Relaxed structures: FeN

Films of FeN with (110) faces were cut to different thicknesses. Each has the bulk's composition, and bare surfaces. The in-plane lattice was held at the bulk's, and all atoms relaxed.

FeN (F-43m), relaxed in WC (SIESTA):
{"group": "F-43m", "cell": {"a": 4.195}, "sites": [["Fe", "4a", 0, 0, 0], ["N", "4c", 0.25, 0.25, 0.25]]}

The (110) surface of FeN (F-43m), 6.0 Å film, relaxed in PBE (VASP):
8
Lattice="4.2335 0 0 0 2.9935 0 0 0 17.4903" pbc="T T F"
N 1.108 0 6.462
Fe 1.939 1.497 6.789
Fe 0.065 0 7.968
N 3.238 1.497 8.012
N 1.121 0 9.478
Fe 2.182 1.497 9.523
Fe 4.056 0 10.701
N 3.225 1.497 11.028

The (110) surface of FeN (F-43m), 6.0 Å film, relaxed in WC (SIESTA):
8
Lattice="4.1952 0 0 0 2.9664 0 0 0 17.4903" pbc="T T F"
N 1.094 0 6.462
Fe 1.912 1.483 6.837
Fe 0.067 0 7.966
N 3.22 1.483 8.033
N 1.123 0 9.457
Fe 2.164 1.483 9.525
Fe 4.009 0 10.653
N 3.191 1.483 11.028

The (110) surface of FeN (F-43m), 7.5 Å film, relaxed in PBE (VASP):
10
Lattice="4.2335 0 0 0 2.9935 0 0 0 18.9871" pbc="T T F"
N 1.083 0 6.438
Fe 1.901 1.497 6.83
Fe 0.072 0 7.968
N 3.255 1.497 8.006
N 1.101 0 9.494
Fe 2.155 1.497 9.494
Fe 0.072 0 11.019
N 3.255 1.497 10.981
Fe 1.901 1.497 12.158
N 1.083 0 12.549

The (110) surface of FeN (F-43m), 7.5 Å film, relaxed in WC (SIESTA):
10
Lattice="4.1952 0 0 0 2.9664 0 0 0 18.9871" pbc="T T F"
N 1.07 0 6.455
Fe 1.875 1.483 6.89
Fe 0.072 0 7.975
N 3.242 1.483 8.032
N 1.086 0 9.494
Fe 2.127 1.483 9.494
Fe 0.072 0 11.012
N 3.242 1.483 10.955
Fe 1.875 1.483 12.097
N 1.07 0 12.532

The (110) surface of FeN (F-43m), 9.0 Å film, relaxed in PBE (VASP):
12
Lattice="4.2335 0 0 0 2.9935 0 0 0 20.4838" pbc="T T F"
N 1.084 0 6.441
Fe 1.905 1.497 6.836
Fe 0.068 0 7.96
N 3.249 1.497 8.027
N 1.088 0 9.486
Fe 2.132 1.497 9.488
Fe 0.015 0 10.996
N 3.204 1.497 10.998
N 1.132 0 12.457
Fe 2.185 1.497 12.524
Fe 4.022 0 13.648
N 3.201 1.497 14.043

The (110) surface of FeN (F-43m), 9.0 Å film, relaxed in WC (SIESTA):
12
Lattice="4.1952 0 0 0 2.9664 0 0 0 20.4838" pbc="T T F"
N 1.066 0 6.463
Fe 1.873 1.483 6.898
Fe 0.065 0 7.979
N 3.229 1.483 8.055
N 1.086 0 9.485
Fe 2.12 1.483 9.504
Fe 0.022 0 10.98
N 3.184 1.483 10.999
N 1.132 0 12.428
Fe 2.163 1.483 12.505
Fe 3.97 0 13.586
N 3.163 1.483 14.02

The (110) surface of FeN (F-43m), 10.5 Å film, relaxed in PBE (VASP):
14
Lattice="4.2335 0 0 0 2.9935 0 0 0 21.9806" pbc="T T F"
N 1.073 0 6.437
Fe 1.886 1.497 6.8
Fe 0.07 0 7.999
N 3.253 1.497 7.97
Fe 2.181 1.497 9.431
N 1.1 0 9.53
Fe 4.189 0 10.99
N 3.145 1.497 10.99
N 1.1 0 12.451
Fe 2.181 1.497 12.549
Fe 0.07 0 13.982
N 3.253 1.497 14.01
Fe 1.886 1.497 15.181
N 1.073 0 15.544

The (110) surface of FeN (F-43m), 10.5 Å film, relaxed in WC (SIESTA):
14
Lattice="4.1952 0 0 0 2.9664 0 0 0 21.9806" pbc="T T F"
N 1.047 0 6.467
Fe 1.849 1.483 6.857
Fe 0.075 0 8.044
N 3.235 1.483 7.987
Fe 2.176 1.483 9.435
N 1.102 0 9.557
Fe 4.142 0 10.99
N 3.11 1.483 10.99
N 1.102 0 12.423
Fe 2.176 1.483 12.546
Fe 0.075 0 13.937
N 3.235 1.483 13.994
Fe 1.849 1.483 15.124
N 1.047 0 15.513
